Relaxed structures: NiSi

Films of NiSi with (010) faces were cut to different thicknesses. Each has the bulk's composition, and bare surfaces. The in-plane lattice was held at the bulk's, and all atoms relaxed.

The (010) surface of NiSi (Pmmn), 13.1 Å film, relaxed in PBEsol (VASP):
16
Lattice="4.677 0 0 0 2.9636 0 0 0 24.42" pbc="T T F"
Si 0.711 1.482 6.515
Ni 3.04 1.482 6.662
Si 3.94 0 8.105
Ni 1.587 0 8.181
Si 0.738 1.482 9.767
Ni 3.085 1.482 9.786
Ni 1.607 0 11.397
Si 3.943 0 11.4
Si 0.734 1.482 13.02
Ni 3.071 1.482 13.023
Ni 1.592 0 14.634
Si 3.939 0 14.653
Ni 3.09 1.482 16.239
Si 0.737 1.482 16.315
Ni 1.637 0 17.758
Si 3.966 0 17.905

The (010) surface of NiSi (Pmmn), 16.3 Å film, relaxed in PBEsol (VASP):
20
Lattice="4.677 0 0 0 2.9636 0 0 0 27.6828" pbc="T T F"
Si 0.699 1.482 6.512
Ni 3.031 1.482 6.657
Si 3.93 0 8.101
Ni 1.578 0 8.174
Si 0.734 1.482 9.768
Ni 3.076 1.482 9.782
Ni 1.604 0 11.415
Si 3.936 0 11.393
Si 0.732 1.482 13.024
Ni 3.073 1.482 13.038
Ni 1.604 0 14.645
Si 3.945 0 14.659
Si 0.741 1.482 16.29
Ni 3.073 1.482 16.268
Ni 1.601 0 17.9
Si 3.943 0 17.915
Ni 3.099 1.482 19.508
Si 0.747 1.482 19.582
Ni 1.646 0 21.025
Si 3.978 0 21.171
